CsRb2V2F9 (P63/mmc)

The starting structure is that of Cs3Fe2F9 (P-62c), with Fe replaced by V, and the Cs on one of its sites replaced by Rb.

VASP relaxed the atoms and the lattice in PBE+U, with PBE PAW potentials (F, V_pv, Rb_sv, Cs_sv), a 520 eV cutoff, Gaussian smearing of 0.05 eV, U = 3.25 eV on V d and 4×4×2 k-points along the computed cell's own vectors. r2SCAN was run once at that geometry, with no U, from the same starting spins. The spins are collinear and spin–orbit coupling is left out, so no moment has an orbital part. An atom's moment is the part within a sphere round it, so the atoms' moments needn't add up to the cell's. In a test, such moments on V to Ni lay typically 0.2 to 0.4 μB from measured ordered moments. In a test, a search of spin orders like the one below ended with antiparallel spins for three in four known antiferromagnets, and with parallel ones for seven in eight ferromagnets.

Computing times, on virtual CPUs of a shared server
Method | k-points | Work | Runs | Total CPU time
PBE+U (VASP) | 4×4×2 | 1 cell of 28 atoms, relaxed | 5 | 3.9 h
r2SCAN (VASP) | 4×4×2 | 1 cell of 28 atoms, fixed geometry | 1 | 2.6 h
A total includes any relaxation, mostly from another method's geometry, and further runs for band edges, spin states, other properties or references, whose cells and meshes can differ.

The PBE+U formation energy is against the pure elements, each relaxed by the same method but with no U on V. It includes the fitted corrections of Wang et al. (2021) that the Materials Project uses: −0.462 eV for each F and −1.700 eV for each V. In a test on known compounds, such values lay typically 0.05 eV per atom from measured enthalpies, and over 0.18 in one case of ten. It doesn't show whether the crystal is stable against other compounds.

The crystal is hexagonal, P63/mmc (No. 194), with a = 6.305 Å, c = 15.139 Å. These and the sites are of the conventional cell, and the computed one has 28 atoms.

Element | Site | Position | Spin moment in PBE+U (μB) | Spin moment in r2SCAN (μB)
F | 6h | 0.2697, 0.1348, 1/4 | 0.00 | −0.01
F | 12k | 0.1539, 0.3079, 0.0910 | 0.01 | 0.01
V | 4e | 0, 0, 0.1520 | 1.89 | 1.87
Rb | 4f | 2/3, 1/3, 0.0541 | 0.00 | 0.00
Cs | 2c | 1/3, 2/3, 1/4 | 0.00 | 0.00

Property | Method and value
Net spin moment of the 28-atom cell | PBE+U gives 8.00 μB, r2SCAN gives 8.00 μB
Formation energy | PBE+U gives −3.184 eV/atom
Volume | PBE+U gives 18.61 Å³ per atom

In PBE+U the state given has parallel spins, and a gap at the computed k-points. Its spins started with sizes of 3 μB on V. The crystal was first relaxed from a start with parallel spins, and two other patterns of signs were then tried at that geometry. The first state is the one given. The nearest other had antiparallel spins that cancel, and lay within 1 meV per atom of V of it, above or below. So small a difference leaves the true order open. The relaxation kept the symmetry of the atoms and their starting spins. Any distortions of under 0.02 Å were then averaged out. The crystal started in the space group P-62c and ended in P63/mmc.